Computed properties of PdAuSn4Bi4 (P2221)

PdAuSn4Bi4 was derived from PdAuSn8 (C2; itself made from AuSn4 by substitution) by making a 2 + 2 superlattice of Sn and Bi (010) planes (on the ordered crystal's own axes).

Method
We optimised the atoms and lattice with plane-wave r2SCAN in VASP, keeping the symmetry. For comparison we relaxed it with PBEsol (VASP) and the machine-learned potential MACE-MPA-0.

Computing times, on virtual CPUs of a shared server
Method | k-points | One run
r2SCAN (VASP) | 5×5×3 | not given
r2SCAN (GPAW) | 5×5×3 | 52 min on 8 CPUs
PBEsol (VASP) | 5×5×3 | not given
SCAN (VASP) | 5×5×3 | not given
MACE-MPA-0 | n/a | under 1 s on 1 CPU
One run is the wall time to compute the 20-atom cell from scratch, at fixed geometry with those k-points, plus any analysis of its bands, orbitals and charges, which differs between methods.

A machine-learned potential finds that this structure, once disturbed, distorts and gains at least 7 meV per atom. The density of states is a broadened average over interpolated bands, and can be 20% or more from the value at the Fermi level itself.

Properties
Method | Formation energy (eV/atom) | Volume per atom (Å³) | Density of states within 0.4 eV of E_F (states/eV per atom)
r2SCAN | −0.013 | 27.03 | 0.44
PBEsol | −0.131 | 26.23 | 0.45
MACE-MPA-0 | −0.118 | 27.62 | n/a

It has no band gap in r2SCAN.

Stability
At 0 K, MACE-MPA-0 finds a vibration that is very soft or unstable.

Structure
data_PdAuSn4Bi4
_symmetry_space_group_name_H-M 'P2221'
_symmetry_Int_Tables_number 17
_cell_length_a 6.693
_cell_length_b 12.227
_cell_length_c 6.606
_cell_angle_alpha 90
_cell_angle_beta 90
_cell_angle_gamma 90
loop_
_atom_site_label
_atom_site_fract_x
_atom_site_fract_y
_atom_site_fract_z
Pd1 0 0.2322 0.25
Bi1 0.162 0.6285 0.0656
Sn1 0.1555 0.1158 0.5789
Bi2 0.6716 0.3684 0.0744
Sn2 0.3247 0.1137 0.0955
Au1 0.5 0.2179 0.75